Relaxed structures: Sr2CdAs2

One point defect at a time was put into Sr2CdAs2: As vacancy (8-fold site); Sr vacancy (5-fold site); Cd vacancy. The perfect cell has 30 atoms. Its lattice was held, and the atoms relaxed.

Sr2CdAs2 (Cmc21), relaxed in r2SCAN:
{"group": "Cmc2_1", "cell": {"a": 4.462, "b": 16.956, "c": 7.667}, "sites": [["As", "4a", 0, 0.175, 0.2535], ["As", "4a", 0, 0.4373, 0.206], ["Cd", "4a", 0, 0.4045, 0.8449], ["Sr", "4a", 0, 0.0349, 0.0008], ["Sr", "4a", 0, 0.2032, 0.6567]]}

A neutral As vacancy (8-fold site) in Sr2CdAs2 (Cmc21), 30-atom cell, spin-polarized, relaxed in r2SCAN:
29
Lattice="4.4617 0 -7.6672 -6.6925 8.4779 0 6.6925 8.4779 0" pbc="T T T"
Cd 0.014 9.984 -6.451
Cd 4.46 10.142 -6.468
Cd 8.914 10.116 -6.476
As 4.485 2.954 -5.808
As 2.21 11.44 -5.762
As 6.69 11.49 -5.742
As 4.403 7.424 -5.401
As 8.984 7.417 -5.425
Sr 6.692 5.032 -5.052
Sr 2.313 4.933 -4.95
Sr 4.377 13.414 -4.903
Sr -2.178 9.088 -3.831
Sr 2.177 9.065 -3.815
Sr 6.694 9.061 -3.844
Cd -0.01 6.723 -2.982
Cd 4.441 6.866 -2.627
Cd 2.256 15.365 -2.631
As 0.009 14.039 -1.958
As -2.256 5.512 -1.85
As 2.24 5.509 -1.894
As -4.445 9.565 -1.625
As 0.006 9.571 -1.563
As 4.444 9.555 -1.587
Sr 0.008 3.463 -1.201
Sr 2.195 11.934 -1.185
Sr -2.204 11.953 -1.172
Sr -2.167 7.95 -0.062
Sr -0.022 16.431 -0.055
Sr 2.196 7.89 -0.019

A neutral As vacancy (8-fold site) in Sr2CdAs2 (Cmc21), 30-atom cell, spin-polarized, relaxed in PBEsol:
29
Lattice="4.421 0 -7.5638 -6.6315 8.3627 0 6.6315 8.3627 0" pbc="T T T"
Cd 0.011 9.841 -6.351
Cd 4.42 9.998 -6.376
Cd 8.835 9.981 -6.386
As 4.446 2.928 -5.727
As 2.188 11.293 -5.684
As 6.629 11.346 -5.668
As 8.896 7.306 -5.361
As 4.37 7.313 -5.338
Sr 6.632 4.961 -4.986
Sr 2.284 4.867 -4.887
Sr 4.346 13.234 -4.846
Sr 2.165 8.935 -3.771
Sr 6.635 8.937 -3.797
Sr -2.17 8.962 -3.785
Cd -0.012 6.66 -2.882
Cd 4.406 6.773 -2.591
Cd 2.232 15.156 -2.596
As 2.217 5.43 -1.867
As 0.01 13.831 -1.925
As -2.233 5.429 -1.825
As -4.406 9.447 -1.605
As 0.003 9.425 -1.555
As 4.406 9.434 -1.577
Sr 0.009 3.416 -1.191
Sr -2.185 11.791 -1.162
Sr 2.175 11.769 -1.179
Sr -2.161 7.843 -0.052
Sr -0.018 16.207 -0.053
Sr 2.184 7.79 -0.016

A neutral Sr vacancy (5-fold site) in Sr2CdAs2 (Cmc21), 30-atom cell, relaxed in r2SCAN:
29
Lattice="4.4617 0 -7.6672 -6.6925 8.4779 0 6.6925 8.4779 0" pbc="T T T"
Sr 2.246 7.854 -7.638
Sr 6.697 7.913 -7.632
Cd -0.048 10.147 -6.514
Cd 4.455 10.112 -6.501
Cd 8.98 10.175 -6.533
As 6.699 11.468 -5.93
As 2.216 11.414 -5.793
As 4.469 2.891 -5.595
As 0.011 7.366 -5.415
As 8.878 7.444 -5.384
As 4.499 7.461 -5.373
Sr 6.668 5.047 -5.056
Sr 4.457 13.49 -5.087
Sr 2.254 4.988 -5.023
Sr -2.207 8.922 -3.791
Sr 2.196 9.009 -3.833
Sr 6.708 9.357 -3.726
Cd 0.023 6.716 -2.611
Cd 4.492 6.906 -2.633
Cd 2.17 15.355 -2.644
As -2.271 5.558 -2.009
As 2.282 5.55 -1.946
As -0.016 13.988 -1.926
As -0.001 9.512 -1.571
As 4.417 9.505 -1.577
As -4.41 9.469 -1.542
Sr -2.275 11.89 -1.293
Sr 2.274 11.924 -1.312
Sr -0.013 16.414 0

A neutral Sr vacancy (5-fold site) in Sr2CdAs2 (Cmc21), 30-atom cell, relaxed in PBEsol:
29
Lattice="4.421 0 -7.5638 -6.6315 8.3627 0 6.6315 8.3627 0" pbc="T T T"
Sr 2.229 7.751 -7.54
Sr 6.634 7.811 -7.534
Cd -0.036 9.991 -6.409
Cd 4.413 9.974 -6.407
Cd 8.887 10.024 -6.431
As 6.635 11.325 -5.849
As 2.197 11.271 -5.706
As 4.429 2.865 -5.542
As 0.011 7.262 -5.351
As 4.46 7.349 -5.305
As 8.795 7.337 -5.318
Sr 2.234 4.916 -4.953
Sr 6.608 4.975 -4.985
Sr 4.415 13.308 -5.021
Sr 2.183 8.883 -3.783
Sr -2.191 8.807 -3.748
Sr 6.645 9.212 -3.683
Cd 0.021 6.646 -2.577
Cd 4.443 6.805 -2.587
Cd 2.161 15.143 -2.598
As -2.236 5.46 -1.972
As 2.246 5.454 -1.905
As -0.015 13.793 -1.89
As -0.003 9.394 -1.562
As 4.378 9.391 -1.562
As -4.369 9.357 -1.53
Sr -2.25 11.735 -1.27
Sr 2.248 11.764 -1.304
Sr -0.014 16.204 -0.004

A neutral Cd vacancy in Sr2CdAs2 (Cmc21), 30-atom cell, relaxed in r2SCAN:
29
Lattice="4.4617 0 -7.6672 -6.6925 8.4779 0 6.6925 8.4779 0" pbc="T T T"
Cd 0.027 10.046 -6.503
Cd 8.921 10.075 -6.455
Cd 4.435 10.143 -6.431
As 4.476 2.876 -5.772
As 6.705 11.423 -5.766
As 2.201 11.376 -5.651
As 0.011 7.38 -5.608
As 4.455 7.412 -5.389
As 8.914 7.406 -5.421
Sr 6.679 5.003 -5.056
Sr 4.481 13.51 -5.063
Sr 2.217 5.008 -5.007
Sr -2.064 8.877 -3.77
Sr 6.684 9.056 -3.825
Sr 2.059 8.847 -3.746
Cd 4.456 6.847 -2.614
Cd 2.235 15.334 -2.641
As -2.218 5.606 -2.042
As 2.234 5.59 -1.966
As 0.002 14.039 -1.966
As -4.439 9.578 -1.629
As 4.442 9.556 -1.586
As -0.007 9.732 -1.486
Sr -0.002 3.561 -1.237
Sr -2.241 11.966 -1.167
Sr 2.258 11.964 -1.25
Sr -2.153 7.888 -0.047
Sr 2.169 7.914 -0.008
Sr -0.013 16.418 -0.019

A neutral Cd vacancy in Sr2CdAs2 (Cmc21), 30-atom cell, relaxed in PBEsol:
29
Lattice="4.421 0 -7.5638 -6.6315 8.3627 0 6.6315 8.3627 0" pbc="T T T"
Cd 0.027 9.906 -6.409
Cd 8.841 9.935 -6.366
Cd 4.394 10.002 -6.335
As 4.437 2.838 -5.68
As 6.645 11.277 -5.691
As 2.179 11.224 -5.556
As 0.01 7.256 -5.536
As 8.831 7.294 -5.354
As 4.414 7.304 -5.317
Sr 6.616 4.932 -4.985
Sr 4.435 13.32 -5.017
Sr 2.204 4.93 -4.946
Sr 6.625 8.931 -3.775
Sr -2.046 8.744 -3.718
Sr 2.036 8.711 -3.692
Cd 4.418 6.753 -2.568
Cd 2.213 15.125 -2.597
As -2.169 5.548 -2.032
As 2.19 5.527 -1.945
As 0.002 13.828 -1.926
As 4.402 9.434 -1.574
As -4.398 9.458 -1.613
As -0.01 9.615 -1.472
Sr -0.002 3.511 -1.215
Sr 2.253 11.812 -1.246
Sr -2.234 11.814 -1.148
Sr -2.136 7.791 -0.041
Sr 2.15 7.819 -0.002
Sr -0.012 16.2 -0.022
